Relaxed structures: Ag2NiAu

In Ag2NiAu, a fraction x of the Ni atoms was replaced by Rh. Every composition used one cell of 12 atoms with 3 of these sites, and the atoms and the lattice relaxed.

Ag2NiAu (Cmmm), relaxed in r2SCAN:
{"group": "Cmmm", "cell": {"a": 3.989, "b": 3.997, "c": 7.806}, "sites": [["Ag", "4l", 0, 0.5, 0.2248], ["Au", "2d", 0, 0, 0.5], ["Ni", "2a", 0, 0, 0]]}

Ag2NiAu (Cmmm), relaxed in PBEsol:
{"group": "Cmmm", "cell": {"a": 3.96, "b": 3.973, "c": 7.684}, "sites": [["Ag", "4l", 0, 0.5, 0.2262], ["Au", "2d", 0, 0, 0.5], ["Ni", "2a", 0, 0, 0]]}

Ag2NiAu (Cmmm), relaxed in HISS:
{"group": "Cmmm", "cell": {"a": 4.037, "b": 4.038, "c": 7.701}, "sites": [["Ag", "4l", 0, 0.5, 0.2248], ["Au", "2d", 0, 0, 0.5], ["Ni", "2a", 0, 0, 0]]}

Ag2NiAu (Cmmm), relaxed in HSE06:
{"group": "Cmmm", "cell": {"a": 4.031, "b": 4.038, "c": 7.734}, "sites": [["Ag", "4l", 0, 0.5, 0.225], ["Au", "2d", 0, 0, 0.5], ["Ni", "2a", 0, 0, 0]]}

Ag6Ni2RhAu3 (Cmmm), relaxed in PBEsol:
{"group": "Cmmm", "cell": {"a": 3.928, "b": 11.842, "c": 7.961}, "sites": [["Ag", "4l", 0, 0.5, 0.24], ["Ag", "8n", 0, 0.1695, 0.229], ["Au", "2d", 0, 0, 0.5], ["Au", "4j", 0, 0.3327, 0.5], ["Ni", "4i", 0, 0.3407, 0], ["Rh", "2a", 0, 0, 0]]}

Ag6Ni2RhAu3 (Cmmm), relaxed in HISS:
{"group": "Cmmm", "cell": {"a": 3.919, "b": 12.036, "c": 8.178}, "sites": [["Ag", "4l", 0, 0.5, 0.2419], ["Ag", "8n", 0, 0.1694, 0.2283], ["Au", "2d", 0, 0, 0.5], ["Au", "4j", 0, 0.3326, 0.5], ["Ni", "4i", 0, 0.3468, 0], ["Rh", "2a", 0, 0, 0]]}

Ag6Ni2RhAu3 (Cmmm), relaxed in HSE06:
{"group": "Cmmm", "cell": {"a": 3.938, "b": 12.016, "c": 8.16}, "sites": [["Ag", "4l", 0, 0.5, 0.241], ["Ag", "8n", 0, 0.1694, 0.2284], ["Au", "2d", 0, 0, 0.5], ["Au", "4j", 0, 0.3326, 0.5], ["Ni", "4i", 0, 0.345, 0], ["Rh", "2a", 0, 0, 0]]}

Ag6NiRh2Au3 (Cmmm), spin-polarized, relaxed in PBEsol:
{"group": "Cmmm", "cell": {"a": 3.911, "b": 11.787, "c": 8.164}, "sites": [["Ag", "4k", 0, 0, 0.2334], ["Ag", "8n", 0, 0.3349, 0.2402], ["Au", "2c", 0, 0.5, 0.5], ["Au", "4j", 0, 0.1662, 0.5], ["Ni", "2b", 0, 0.5, 0], ["Rh", "4i", 0, 0.1683, 0]]}

Ag6NiRh2Au3 (Cmmm), spin-polarized, relaxed in HSE06:
{"group": "Cmmm", "cell": {"a": 4.004, "b": 12.04, "c": 8.247}, "sites": [["Ag", "4k", 0, 0, 0.2346], ["Ag", "8n", 0, 0.3346, 0.2407], ["Au", "2c", 0, 0.5, 0.5], ["Au", "4j", 0, 0.1662, 0.5], ["Ni", "2b", 0, 0.5, 0], ["Rh", "4i", 0, 0.1694, 0]]}

Ag2RhAu (Cmmm), spin-polarized, relaxed in r2SCAN:
{"group": "Cmmm", "cell": {"a": 3.939, "b": 3.941, "c": 8.482}, "sites": [["Ag", "4l", 0, 0.5, 0.2418], ["Au", "2d", 0, 0, 0.5], ["Rh", "2a", 0, 0, 0]]}

Ag2RhAu (Cmmm), spin-polarized, relaxed in PBEsol:
{"group": "Cmmm", "cell": {"a": 3.908, "b": 3.919, "c": 8.31}, "sites": [["Ag", "4l", 0, 0.5, 0.2419], ["Au", "2d", 0, 0, 0.5], ["Rh", "2a", 0, 0, 0]]}
